WSi8 (I4/mmm)

This crystal was modelled from CrAl8 (I4/mmm) by replacing Cr by W, then replacing Al by Si.

Method
The geometry is from r2SCAN (our DFT code, 500 eV cutoff) under symmetry constraints. Values from the hybrid HSE06 (our DFT code), PBEsol (our DFT code) and the machine-learned potential MACE-MPA-0 follow a separate relaxation.

Computing times, on virtual CPUs of a shared AMD EPYC server
Method | k-points | One run
r2SCAN (our DFT code) | 8×8×8 | 35 s on 1 CPU
r2SCAN (GPAW) | 8×8×8 | not given
PBEsol (our DFT code) | 8×8×8 | 18 s on 1 CPU
r2SCAN+SOC (our DFT code) | 8×8×8 | 50 s on 1 CPU
HSE06 (our DFT code) | 8×8×8 | 36 s on 6 CPUs
HSEsol (our DFT code) | 8×8×8 | 37 s on 6 CPUs
MACE-MPA-0 | n/a | under 1 s on 1 CPU
One run is the wall time to compute the 9-atom cell from scratch, at fixed geometry with those k-points, plus any analysis of its bands, orbitals and charges, which differs between methods.

A machine-learned potential finds that this structure, once disturbed, distorts and gains at least 113 meV per atom. HSE06 tends to make a metal's bands too wide and its moments too large, so a GGA is often nearer to measurement. The density of states is a broadened average over interpolated bands, and can be 20% or more from the value at the Fermi level itself.

Structure
The crystal is tetragonal (I4/mmm). Its primitive cell in extended XYZ format, in Å:
9
Lattice="4.2341 4.2341 1.7067 -4.2341 -4.2341 1.7067 4.2341 -4.2341 -1.7067" pbc="T T T"
Si 2.804 -2.804 0
Si 1.43 -1.43 1.707
Si -1.43 -1.43 1.707
Si 1.43 1.43 1.707
Si 0 -2.812 0
Si 0 -5.656 0
Si 2.812 0 0
Si 5.656 0 0
W 0 0 0

Properties
Method | Formation energy (eV/atom) | Volume per atom (Å³) | Density of states at E_F (states/eV per atom) | Highest phonon at Γ (cm⁻¹)
r2SCAN | 0.525 | 13.60 | 0.32 | n/a
HSE06 | 0.481 | 13.81 | 0.28 | n/a
PBEsol | 0.251 | 13.76 | 0.34 | 347
MACE-MPA-0 | 0.352 | 13.37 | n/a | 324

It has no band gap in r2SCAN, and the states at the Fermi level are mainly Si p, Si s and W d. It has none in HSE06 or HSEsol either.

Stability
At 0 K, PBEsol finds it unstable, with imaginary vibration at the zone centre (down to 141i cm⁻¹). In r2SCAN it is unstable against its elements.